Relaxed structures: Hf6C3N2O

One point defect at a time was put into Hf6C3N2O: N vacancy; Hf vacancy (next to 3 C and 3 N). The perfect cell has 36 atoms. Its lattice was held, and the atoms relaxed.

Hf6C3N2O (P-1), relaxed in r2SCAN:
{"group": "P-1", "cell": {"a": 3.238, "b": 6.504, "c": 7.269, "alpha": 76.85, "beta": 77.13, "gamma": 90.0}, "sites": [["C", "1a", 0, 0, 0], ["C", "2i", 0.3344, 0.6659, 0.3311], ["Hf", "2i", 0.1672, 0.0857, 0.6659], ["Hf", "2i", 0.1716, 0.583, 0.6566], ["Hf", "2i", 0.4987, 0.7641, 0.0033], ["N", "2i", 0.3357, 0.1708, 0.3289], ["O", "1c", 0, 0.5, 0]]}

Hf6C3N2O (P-1), relaxed in PBEsol:
{"group": "P-1", "cell": {"a": 3.221, "b": 6.461, "c": 7.223, "alpha": 103.05, "beta": 102.88, "gamma": 90.0}, "sites": [["C", "1a", 0, 0, 0], ["C", "2i", 0.3344, 0.6659, 0.6687], ["Hf", "2i", 0.1673, 0.0849, 0.3342], ["Hf", "2i", 0.1711, 0.5835, 0.3424], ["Hf", "2i", 0.499, 0.7628, 0.9973], ["N", "2i", 0.3353, 0.1703, 0.6705], ["O", "1c", 0, 0.5, 0]]}

A neutral N vacancy in Hf6C3N2O (P-1), 36-atom cell, relaxed in r2SCAN:
35
Lattice="1.5089 3.2381 -6.3263 -7.0861 -1.6191 0.0097 -1.5089 6.4762 6.3263" pbc="T T T"
C 1.508 3.238 -6.321
C -3.733 3.244 -4.209
Hf -1.541 3.285 -3.648
O -6.315 1.644 -3.139
Hf -4.022 1.619 -2.645
Hf -4.04 4.857 -2.644
C -1.841 1.62 -2.112
C -1.848 4.861 -2.113
Hf 0.342 1.625 -1.509
Hf 0.35 4.853 -1.485
Hf 0.33 8.092 -1.475
N -4.496 0.009 -1.074
N -4.493 3.241 -1.077
N -4.507 6.463 -1.082
Hf -2.228 0.05 -0.565
Hf -2.238 6.427 -0.581
Hf -2.245 3.231 -0.523
C -7.086 1.617 0.013
C -0.006 6.477 0.006
Hf -4.845 1.606 0.541
Hf -4.857 4.867 0.547
Hf -4.9 8.099 0.515
N -2.594 1.621 1.089
N -2.587 4.854 1.074
Hf -7.42 -0.004 1.502
Hf -7.42 3.251 1.505
Hf -7.373 6.468 1.56
C -5.246 3.235 2.117
C -5.237 6.475 2.119
Hf -3.064 3.245 2.619
Hf -3.053 6.428 2.658
O -0.76 3.239 3.163
O -7.839 4.833 3.184
Hf -5.544 4.86 3.707
C -3.357 4.855 4.21

A neutral N vacancy in Hf6C3N2O (P-1), 36-atom cell, relaxed in PBEsol:
35
Lattice="1.4936 3.2206 -6.2857 -7.0413 -1.6103 0.0032 -1.4936 6.4411 6.2857" pbc="T T T"
C 1.492 3.219 -6.28
C -3.71 3.224 -4.187
Hf -1.532 3.27 -3.623
O -6.284 1.626 -3.132
Hf -4.01 1.611 -2.627
Hf -4.027 4.832 -2.629
C -1.832 1.609 -2.101
C -1.839 4.835 -2.101
Hf 0.345 1.618 -1.507
Hf -6.688 3.214 -1.481
Hf 0.335 8.048 -1.478
N -4.46 0.004 -1.063
N -4.463 3.224 -1.071
N -4.471 6.432 -1.069
Hf -2.213 0.052 -0.562
Hf -2.223 6.39 -0.58
Hf -2.235 3.214 -0.518
C -7.041 1.608 0.006
C -0.005 6.443 0.005
Hf -4.812 1.598 0.532
Hf -4.822 4.838 0.534
Hf -4.87 8.057 0.506
N -2.579 1.607 1.076
N -2.573 4.834 1.063
Hf -7.378 -0.002 1.494
Hf -7.378 3.232 1.495
Hf -7.326 6.431 1.549
C -5.21 3.218 2.099
C -5.199 6.441 2.099
Hf -3.035 3.226 2.597
Hf -3.027 6.39 2.642
O -0.751 3.221 3.142
O -0.752 6.427 3.146
Hf -5.515 4.832 3.682
C -3.333 4.829 4.184

A neutral Hf vacancy (next to 3 C and 3 N) in Hf6C3N2O (P-1), 36-atom cell, relaxed in r2SCAN:
35
Lattice="1.5089 3.2381 -6.3263 -7.0861 -1.6191 0.0097 -1.5089 6.4762 6.3263" pbc="T T T"
C -3.736 3.293 -4.178
Hf -1.577 3.206 -3.751
O -6.317 1.634 -3.169
Hf -4.031 1.623 -2.717
Hf -4.032 4.856 -2.623
C -1.854 1.616 -2.121
C -1.843 4.855 -2.116
Hf -6.717 -0.044 -1.464
Hf 0.348 4.861 -1.496
Hf -6.722 6.513 -1.451
N -4.48 0.099 -1.156
N -4.492 3.247 -1.077
N -4.473 6.387 -1.138
Hf -2.325 -0.031 -0.519
Hf -2.237 3.223 -0.544
Hf -2.261 6.51 -0.488
C -0.069 0.007 -0.022
C -0.003 3.235 -0.006
C -7.086 4.863 0.015
Hf -4.864 1.573 0.521
Hf -4.853 4.914 0.559
N -2.613 1.61 1.073
N -2.608 4.866 1.088
N -2.466 8.092 1.131
Hf -7.388 -0.035 1.489
Hf -7.413 3.241 1.515
Hf -7.353 6.525 1.502
C -5.234 3.239 2.123
C -5.235 6.406 2.187
Hf -3.073 3.243 2.646
Hf -3.093 6.502 2.615
O -0.758 3.235 3.161
O -7.826 4.842 3.204
Hf -5.58 4.843 3.791
C -3.365 4.859 4.229

A neutral Hf vacancy (next to 3 C and 3 N) in Hf6C3N2O (P-1), 36-atom cell, relaxed in PBEsol:
35
Lattice="1.4936 3.2206 -6.2857 -7.0413 -1.6103 0.0032 -1.4936 6.4411 6.2857" pbc="T T T"
C -3.715 3.27 -4.161
Hf -1.561 3.19 -3.726
O -6.284 1.62 -3.152
Hf -4.012 1.617 -2.698
Hf -4.015 4.828 -2.613
C -1.844 1.607 -2.106
C -1.834 4.828 -2.103
Hf -6.672 -0.041 -1.47
Hf 0.349 4.834 -1.494
Hf -6.677 6.475 -1.456
N -4.451 0.09 -1.143
N -4.463 3.228 -1.072
N -4.443 6.36 -1.127
Hf -2.309 -0.03 -0.515
Hf -2.227 3.206 -0.537
Hf -2.25 6.473 -0.488
C -0.061 0.006 -0.019
C -0.004 3.218 -0.005
C -0.001 6.447 0.005
Hf -4.829 1.569 0.511
Hf -4.819 4.882 0.546
N -2.596 1.602 1.064
N -2.592 4.838 1.076
N -2.461 8.048 1.114
Hf -7.351 -0.033 1.481
Hf -7.373 3.224 1.506
Hf -7.312 6.485 1.495
C -5.2 3.222 2.105
C -5.198 6.378 2.162
Hf -3.044 3.226 2.624
Hf -3.061 6.465 2.595
O -0.749 3.219 3.142
O -7.777 4.821 3.17
Hf -5.545 4.817 3.76
C -3.338 4.833 4.198
